Relaxed structures: In3Se

In In3Se, one Se atom in 7 was replaced by P, S or I. All runs used one cell of 28 atoms, in which the atoms and the lattice relaxed.

In3Se (R-3m), relaxed in r2SCAN:
{"group": "R-3m", "cell": {"a": 3.993, "c": 23.263}, "sites": [["In", "3a", 0, 0, 0], ["In", "6c", 0, 0, 0.2441], ["Se", "3b", 0, 0, 0.5]]}

In3Se (R-3m), relaxed in PBEsol:
{"group": "R-3m", "cell": {"a": 3.928, "c": 23.323}, "sites": [["In", "3a", 0, 0, 0], ["In", "6c", 0, 0, 0.2436], ["Se", "3b", 0, 0, 0.5]]}

In3Se (R-3m), relaxed in HSE06:
{"group": "R-3m", "cell": {"a": 3.963, "c": 23.95}, "sites": [["In", "3a", 0, 0, 0], ["In", "6c", 0, 0, 0.2423], ["Se", "3b", 0, 0, 0.5]]}

P substituting for Se in In3Se (R-3m), 1 in 7, relaxed in r2SCAN:
{"group": "R-3", "cell": {"a": 10.548, "c": 23.031}, "sites": [["In", "3b", 0, 0, 0.5], ["In", "6c", 0, 0, 0.2544], ["In", "18f", 0.037, 0.2415, 0.1684], ["In", "18f", 0.038, 0.2196, 0.9252], ["In", "18f", 0.0504, 0.2382, 0.4103], ["P", "3a", 0, 0, 0], ["Se", "18f", 0.0484, 0.2368, 0.6673]]}

P substituting for Se in In3Se (R-3m), 1 in 7, relaxed in PBEsol:
{"group": "R-3", "cell": {"a": 10.393, "c": 22.998}, "sites": [["In", "3a", 0, 0, 0], ["In", "6c", 0, 0, 0.2463], ["In", "18f", 0.036, 0.7933, 0.6681], ["In", "18f", 0.0365, 0.8173, 0.4254], ["In", "18f", 0.051, 0.813, 0.9097], ["P", "3b", 0, 0, 0.5], ["Se", "18f", 0.0495, 0.8124, 0.1679]]}

P substituting for Se in In3Se (R-3m), 1 in 7, relaxed in HSE06:
{"group": "R-3", "cell": {"a": 10.492, "c": 23.442}, "sites": [["In", "3b", 0, 0, 0.5], ["In", "6c", 0, 0, 0.2553], ["In", "18f", 0.0373, 0.2424, 0.1682], ["In", "18f", 0.0381, 0.2195, 0.9262], ["In", "18f", 0.05, 0.2378, 0.409], ["P", "3a", 0, 0, 0], ["Se", "18f", 0.0486, 0.2369, 0.6674]]}

S substituting for Se in In3Se (R-3m), 1 in 7, relaxed in r2SCAN:
{"group": "R-3", "cell": {"a": 10.514, "c": 23.308}, "sites": [["In", "3a", 0, 0, 0], ["In", "6c", 0, 0, 0.2453], ["In", "18f", 0.0419, 0.814, 0.4241], ["In", "18f", 0.0424, 0.8027, 0.6669], ["In", "18f", 0.05, 0.8111, 0.9104], ["S", "3b", 0, 0, 0.5], ["Se", "18f", 0.0495, 0.81, 0.1672]]}

S substituting for Se in In3Se (R-3m), 1 in 7, relaxed in PBEsol:
{"group": "R-3", "cell": {"a": 10.328, "c": 23.424}, "sites": [["In", "3b", 0, 0, 0.5], ["In", "6c", 0, 0, 0.2544], ["In", "18f", 0.0399, 0.2262, 0.9247], ["In", "18f", 0.0407, 0.2411, 0.1668], ["In", "18f", 0.0513, 0.2388, 0.4096], ["S", "3a", 0, 0, 0], ["Se", "18f", 0.0506, 0.2393, 0.6677]]}

S substituting for Se in In3Se (R-3m), 1 in 7, relaxed in HSE06:
{"group": "R-3", "cell": {"a": 10.444, "c": 23.94}, "sites": [["In", "3a", 0, 0, 0], ["In", "6c", 0, 0, 0.2439], ["In", "18f", 0.0413, 0.8138, 0.4259], ["In", "18f", 0.0417, 0.802, 0.6666], ["In", "18f", 0.0504, 0.8115, 0.9088], ["S", "3b", 0, 0, 0.5], ["Se", "18f", 0.0498, 0.8105, 0.1674]]}

I substituting for Se in In3Se (R-3m), 1 in 7, relaxed in r2SCAN:
{"group": "R-3", "cell": {"a": 10.649, "c": 23.419}, "sites": [["I", "3b", 0, 0, 0.5], ["In", "3a", 0, 0, 0], ["In", "6c", 0, 0, 0.2372], ["In", "18f", 0.0426, 0.8006, 0.914], ["In", "18f", 0.0517, 0.5978, 0.0849], ["In", "18f", 0.0575, 0.8415, 0.662], ["Se", "18f", 0.0433, 0.8058, 0.1632]]}

I substituting for Se in In3Se (R-3m), 1 in 7, relaxed in PBEsol:
{"group": "R-3", "cell": {"a": 10.465, "c": 23.408}, "sites": [["I", "3a", 0, 0, 0], ["In", "3b", 0, 0, 0.5], ["In", "6c", 0, 0, 0.265], ["In", "18f", 0.042, 0.244, 0.4144], ["In", "18f", 0.0471, 0.4562, 0.5851], ["In", "18f", 0.0618, 0.2134, 0.1619], ["Se", "18f", 0.0421, 0.2377, 0.6611]]}

I substituting for Se in In3Se (R-3m), 1 in 7, relaxed in HSE06:
{"group": "R-3", "cell": {"a": 10.617, "c": 23.786}, "sites": [["I", "3a", 0, 0, 0], ["In", "3b", 0, 0, 0.5], ["In", "6c", 0, 0, 0.2641], ["In", "18f", 0.0437, 0.2437, 0.413], ["In", "18f", 0.0472, 0.4527, 0.5859], ["In", "18f", 0.0591, 0.2143, 0.1615], ["Se", "18f", 0.0436, 0.2377, 0.6623]]}
